TaZrSi4 (Cm)

This crystal was built from TaNbSi4 (Cm; itself made from TaAs2 by substitution) by replacing Nb by Zr.

r2SCAN: meta-GGA DFT (our DFT code), gave the structure
PBEsol: plane-wave DFT (our DFT code), relaxed for itself

Computing times, on virtual CPUs of a shared AMD EPYC server
Method | k-points | One run
r2SCAN (our DFT code) | 14×14×5 | 2.2 min on 1 CPU
r2SCAN (VASP) | 14×14×5 | not given
PBEsol (our DFT code) | 14×14×5 | 84 s on 1 CPU
rMS-RPBEl (VASP) | 14×14×5 | not given
MS2 (VASP) | 14×14×5 | not given
HISS (our DFT code) | 11×11×4 | 1.8 min on 4 CPUs
HSE06 (our DFT code) | 11×11×4 | 2.5 min on 4 CPUs
One run is the wall time to compute the 6-atom cell from scratch, at fixed geometry with those k-points, plus any analysis of its bands, orbitals and charges, which differs between methods.

A machine-learned potential finds that this structure, once disturbed, distorts and gains at least 121 meV per atom. The plasma energy is the unscreened one, from the bands' slopes on the Fermi surface, which was sampled on a fine grid of its own, and not on the k-mesh. It is not the plasmon's energy, which is shifted by transitions between bands. Among metals that have been measured, Drude fits to optical data mostly come within 10% of such values for simple and noble metals. They are up to about 40% lower for transition metals and their compounds, and lower still for strongly correlated ones. The mean over directions is a root mean square. Spin-orbit coupling can matter with Ta: in tests on metals with 5d elements, it lowered the plasma energy by 5% typically and 17% at most. The product ρλ of resistivity and mean free path follows from the Fermi surface alone, which was sampled on a fine grid of its own, and not on the k-mesh. It assumes one mean free path λ for all electrons, and gives neither ρ nor λ by itself. The smaller it is, the less resistivity a thin film's or wire's surfaces add. As a guide to real films it is rough: among metals that have been measured, fits to resistivity against thickness match it for some, and are larger for most, at times tenfold. The mean over directions is a harmonic one. Spin-orbit coupling can matter with Ta: in tests on W and Pt, it raised ρλ by 10 to 25%.

The crystal is monoclinic (Cm). Its primitive cell in fractional coordinates:
a, b, c = 4.976, 4.976, 8.529 Å; α, β, γ = 114.32°, 114.32°, 32.92°
Si 0.1384 0.1384 0.5183
Si 0.8481 0.8481 0.4532
Si 0.6411 0.6411 0.921
Si 0.3753 0.3753 0.1128
Zr 0.8612 0.8612 0.8016
Ta 0.136 0.136 0.1931

Property | Method and value
Formation energy (eV/atom) | r2SCAN gives −0.023, PBEsol gives −0.156
Volume per atom (Å³) | r2SCAN gives 17.28, PBEsol gives 16.71
Drude plasma energy (mean over directions), in eV | r2SCAN gives 3.79, PBEsol gives 3.64
Resistivity times mean free path, ρλ (mean over directions), in 10⁻¹⁶ Ω m² | r2SCAN gives 17.1, PBEsol gives 19.0

It has no band gap in r2SCAN, and the states at the Fermi level are mainly Si p, Zr d and Ta d. It has none in HISS or HSE06 either. The machine-learned potential PET-MAD-S 1.6 has no result, as it relaxes the crystal to another structure.

At 0 K, PBEsol finds it unstable against strain.